Relaxed structures: MoSeTe

In MoSeTe, every Mo atom was replaced by Nb, Sn, Hf or W. Each began in the structure of MoSeTe, and the atoms and the lattice relaxed within its symmetry.

NbSeTe (P63mc), relaxed in r2SCAN+rVV10 (VASP):
{"group": "P6_3mc", "cell": {"a": 3.578, "c": 13.541}, "sites": [["Nb", "2b", "1/3", "2/3", 0.2581], ["Se", "2b", "1/3", "2/3", 0.8744], ["Te", "2b", "1/3", "2/3", 0.6175]]}

SnSeTe (P63mc), unstable to distortion according to a learned potential, relaxed in r2SCAN+rVV10 (VASP):
{"group": "P6_3mc", "cell": {"a": 3.998, "c": 12.09}, "sites": [["Se", "2b", "1/3", "2/3", 0.8975], ["Sn", "2b", "1/3", "2/3", 0.2558], ["Te", "2b", "1/3", "2/3", 0.5966]]}

HfSeTe (P63mc), relaxed in r2SCAN+rVV10 (VASP):
{"group": "P6_3mc", "cell": {"a": 3.773, "c": 13.714}, "sites": [["Hf", "2b", "1/3", "2/3", 0.259], ["Se", "2b", "1/3", "2/3", 0.8725], ["Te", "2b", "1/3", "2/3", 0.6186]]}

HfSeTe (P63mc), relaxed in rev-vdW-DF2 (VASP):
{"group": "P6_3mc", "cell": {"a": 3.76, "c": 13.55}, "sites": [["Hf", "2b", "1/3", "2/3", 0.2592], ["Se", "2b", "1/3", "2/3", 0.8752], ["Te", "2b", "1/3", "2/3", 0.6156]]}

WSeTe (P63mc), relaxed in r2SCAN+rVV10 (VASP):
{"group": "P6_3mc", "cell": {"a": 3.422, "c": 13.666}, "sites": [["Se", "2b", "1/3", "2/3", 0.8741], ["Te", "2b", "1/3", "2/3", 0.6198], ["W", "2b", "1/3", "2/3", 0.2561]]}

SnSeTe (P63mc), held on the lattice of MoSeTe, relaxed in r2SCAN+rVV10 (VASP):
{"group": "P6_3mc", "cell": {"a": 3.426, "c": 13.606}, "sites": [["Se", "2b", "1/3", "2/3", 0.8957], ["Sn", "2b", "1/3", "2/3", 0.2652], ["Te", "2b", "1/3", "2/3", 0.5891]]}

SnSeTe (P63mc), held on the lattice of MoSeTe, relaxed in rev-vdW-DF2 (VASP):
{"group": "P6_3mc", "cell": {"a": 3.419, "c": 13.495}, "sites": [["Se", "2b", "1/3", "2/3", 0.905], ["Sn", "2b", "1/3", "2/3", 0.2645], ["Te", "2b", "1/3", "2/3", 0.5806]]}
